Relaxed structures: ZrPtSi2

Films of ZrPtSi2 with (010) faces were cut to different thicknesses. Each has the bulk's composition, and bare surfaces. Indices refer to the conventional cell of the ordered crystal (Pmc21). The in-plane lattice was held at the bulk's, and all atoms relaxed.

The (010) surface of ZrPtSi2 (Pmc21), 13.9 Å film, relaxed in PBEsol (VASP):
16
Lattice="6.1396 0 0 0 3.05 0 0 0 26.137" pbc="T T F"
Zr 6.104 1.525 6.659
Si 4.161 0 7.718
Si 2 1.525 8.372
Pt 0.029 0 9.215
Pt 3.105 0 10.044
Si 5.052 1.525 10.829
Si 1.057 0 11.433
Zr 3.05 1.525 12.675
Zr 6.119 1.525 13.462
Si 4.127 0 14.704
Si 1.982 1.525 15.308
Pt 0.035 0 16.093
Pt 3.099 0 16.922
Si 5.07 1.525 17.765
Si 1.091 0 18.419
Zr 3.034 1.525 19.478
